Triclinic As4Te3SeCl4 from first principles

This crystal was derived from AsSeCl (C2/m) by replacing 75% of the Se by Te in an ordered pattern.

Method
The geometry is from rVV10 (our DFT code, 420 eV cutoff). Values from the hybrid HSE06+D3(BJ) (our DFT code) follow a separate relaxation.

Computing times, on virtual CPUs of a shared AMD EPYC server
Method | k-points | One run
rVV10 (our DFT code) | 5×5×4 | 3.1 min on 1 CPU
r2SCAN+D3(BJ) (our DFT code) | 5×5×4 | 2.2 min on 1 CPU
MN12-SX (VASP) | 3×3×3 | not given
HSE06+D3(BJ) (our DFT code) | 3×3×2 | 92 s on 2 CPUs
HSE06+D3(BJ) (VASP) | 3×3×3 | not given
One run is the wall time to compute the 12-atom cell from scratch, at fixed geometry with those k-points, plus any analysis of its bands, orbitals and charges, which differs between methods. Semilocal runs correct the energies, forces and stresses of HSE06+D3(BJ) (our DFT code) for a coarse k-mesh, and a single run's time leaves them out.

The cell's proportions changed by 31% as it relaxed. Spin-orbit coupling is left out of the properties listed below, though the crystal holds Te. HSE06+D3(BJ) (our DFT code): In tests on layered crystals, this functional made a layer's own lattice about 1% too small, and put the layers about 3% too close. The HSE06+D3(BJ) k-mesh is coarse, which can put its gap about 0.05 eV off. The geometry comes from the rVV10 functional, which tends to make lattice constants too large, by up to about 3%.

Structure
The crystal is triclinic (P1). Its primitive cell in POSCAR format:
As4Te3SeCl4
1.0
-6.8887 -1.9524 0.6473
-0.0083 7.834 0.0015
2.3977 -3.9193 -6.3199
Cl As Te Se
4 4 3 1
Direct
0.2291 0.4552 0.2955
0.2308 0.957 0.2969
0.7491 0.0339 0.6893
0.7712 0.5441 0.7102
0.481 0.7419 0.7541
0.4808 0.2514 0.7519
0.5112 0.747 0.2383
0.5169 0.2543 0.2494
0.7772 0.545 0.2024
0.7775 0.0468 0.2048
0.2222 0.9567 0.8016
0.2532 0.4667 0.8055

Properties
Band gap (eV): rVV10 gives 0.79, HSE06+D3(BJ) gives 1.13
Formation energy (eV/atom): rVV10 gives −0.423, HSE06+D3(BJ) gives −0.322
Volume per atom (Å³): rVV10 gives 27.41, HSE06+D3(BJ) gives 25.21
Bulk modulus (GPa): rVV10 gives 28, HSE06+D3(BJ) gives 22

In rVV10 the gap is indirect; the conduction edge is mainly As p.

Stability
At 0 K, rVV10 finds no imaginary vibration at the zone centre, though r2SCAN+D3(BJ) in our DFT code finds a vibration that is very soft or unstable.